Relaxed structures: SrS

The outermost plane of Sr on both faces of a (001) film of SrS was replaced by Mg, Ba or Pb. The film has 8 atoms in its cell. They relaxed, at the in-plane lattice that an earlier step gave it.

A (001) film of SrS, about 12 Å thick, relaxed in PBE (Quantum ESPRESSO):
8
Lattice="4.2852 0 0 0 4.2852 0 0 0 22.0773" pbc="T T F"
S 0 0 6.498
Sr 2.143 2.143 6.568
Sr 0 0 9.511
S 2.143 2.143 9.528
S 0 0 12.549
Sr 2.143 2.143 12.566
Sr 0 0 15.509
S 2.143 2.143 15.579

A (001) film of SrS, about 12 Å thick, with Mg for the outermost Sr, relaxed in PBE (Quantum ESPRESSO):
8
Lattice="4.2852 0 0 0 4.2852 0 0 0 22.1046" pbc="T T F"
S 0 0 6.663
Mg 2.143 2.143 6.989
Sr 0 0 9.503
S 2.143 2.143 9.508
S 0 0 12.597
Sr 2.143 2.143 12.602
Mg 0 0 15.115
S 2.143 2.143 15.442

A (001) film of SrS, about 12 Å thick, with Ba for the outermost Sr, relaxed in PBE (Quantum ESPRESSO):
8
Lattice="4.2852 0 0 0 4.2852 0 0 0 22.1046" pbc="T T F"
Ba 2.143 2.143 6.409
S 0 0 6.482
Sr 0 0 9.533
S 2.143 2.143 9.546
S 0 0 12.559
Sr 2.143 2.143 12.572
S 2.143 2.143 15.622
Ba 0 0 15.696

A (001) film of SrS, about 12 Å thick, with Pb for the outermost Sr, relaxed in PBE (Quantum ESPRESSO):
8
Lattice="4.2852 0 0 0 4.2852 0 0 0 22.1046" pbc="T T F"
S 0 0 6.624
Pb 2.143 2.143 6.659
Sr 0 0 9.488
S 2.143 2.143 9.521
S 0 0 12.584
Sr 2.143 2.143 12.617
Pb 0 0 15.445
S 2.143 2.143 15.48
